Relaxed structures: TaNbCo4

The amount of Zr in TaNbCo4 was varied, by putting it in place of one Ta atom in cells of 36 and 24 atoms. In each cell the atoms and the lattice relaxed.

Zr substituting for Ta in TaNbCo4 (P-3m1), 16.7% Zr, spin-polarized, relaxed in PBE (VASP):
{"group": "P31m", "cell": {"a": 8.279, "c": 7.746}, "sites": [["Co", "3c", 0, 0.4976, 0.7477], ["Co", "3c", 0, 0.6641, 0.5003], ["Co", "3c", 0, 0.6657, 0.9995], ["Co", "3c", 0, 0.8347, 0.2487], ["Co", "6d", 0.166, 0.3368, 0.7506], ["Co", "6d", 0.1687, 0.6667, 0.2514], ["Nb", "1a", 0, 0, 0.9432], ["Nb", "2b", "1/3", "2/3", 0.9382], ["Nb", "3c", 0, 0.3339, 0.0624], ["Ta", "2b", "1/3", "2/3", 0.5651], ["Ta", "3c", 0, 0.3375, 0.432], ["Zr", "1a", 0, 0, 0.5663]]}

Zr substituting for Ta in TaNbCo4 (P-3m1), 25% Zr, spin-polarized, relaxed in PBE (VASP):
24
Lattice="4.7838 0 0 -2.3919 4.1429 0 0 0 15.5262" pbc="T T T"
Nb 0 2.762 0.435
Co 1.207 0.697 1.924
Co 3.577 0.697 1.924
Co 2.392 2.749 1.924
Ta 0 2.762 3.274
Co 0 0 3.885
Zr 2.392 1.381 4.407
Co 0 1.406 5.847
Co -1.175 3.44 5.847
Co 1.175 3.44 5.847
Nb 2.392 1.381 7.362
Co 0 0 7.766
Nb 0 2.762 8.289
Co 1.208 0.698 9.725
Co 3.575 0.698 9.725
Co 2.392 2.748 9.725
Ta 0 2.762 11.157
Co 0 0 11.65
Ta 2.392 1.381 12.136
Co 0 1.398 13.566
Co -1.181 3.444 13.566
Co 1.181 3.444 13.566
Nb 2.392 1.381 15.015
Co 0 0 15.515
